Relaxed structures: NiAl3

Films of NiAl3 with (010) faces were cut to different thicknesses. Each has the bulk's composition, and bare surfaces. The in-plane lattice was held at the bulk's, and all atoms relaxed.

The (010) surface of NiAl3 (Pnma), 3.7 Å film, relaxed in PBE (VASP):
8
Lattice="4.8213 0 0 0 6.5951 0 0 0 15.8977" pbc="T T F"
Al 1.853 1.089 6.537
Al 0.558 4.387 6.537
Al 4.259 0.122 7.949
Ni 0.437 2.435 7.949
Al 2.973 3.42 7.949
Ni 1.974 5.733 7.949
Al 1.853 1.089 9.361
Al 0.558 4.387 9.361

The (010) surface of NiAl3 (Pnma), 7.4 Å film, relaxed in PBE (VASP):
16
Lattice="4.8213 0 0 0 6.5951 0 0 0 19.6026" pbc="T T F"
Al 1.965 1.16 6.728
Al 0.445 4.458 6.728
Al 4.35 0.146 7.886
Ni 0.326 2.453 7.936
Al 2.882 3.444 7.886
Ni 2.085 5.751 7.936
Al 1.703 1.128 9.469
Al 0.708 4.425 9.469
Al 4.113 2.17 10.134
Al 3.119 5.467 10.134
Ni 2.736 0.844 11.667
Al 1.939 3.151 11.716
Ni 4.496 4.142 11.667
Al 0.471 6.449 11.716
Al 4.376 2.137 12.874
Al 2.856 5.435 12.874

The (010) surface of NiAl3 (Pnma), 11.1 Å film, relaxed in PBE (VASP):
24
Lattice="4.8213 0 0 0 6.5951 0 0 0 23.3074" pbc="T T F"
Al 1.972 1.132 6.704
Al 0.439 4.43 6.704
Al 4.353 0.111 7.891
Ni 0.327 2.426 7.948
Al 2.879 3.409 7.891
Ni 2.083 5.724 7.948
Al 1.741 1.124 9.441
Al 0.67 4.421 9.441
Al 4.168 2.146 10.202
Al 3.064 5.443 10.202
Ni 2.699 0.828 11.654
Al 2.002 3.219 11.654
Ni 4.533 4.125 11.654
Al 0.408 6.517 11.654
Al 4.168 2.146 13.106
Al 3.064 5.443 13.106
Al 1.741 1.124 13.866
Al 0.67 4.421 13.866
Al 4.353 0.111 15.416
Ni 0.327 2.426 15.359
Al 2.879 3.409 15.416
Ni 2.083 5.724 15.359
Al 1.972 1.132 16.603
Al 0.439 4.43 16.603
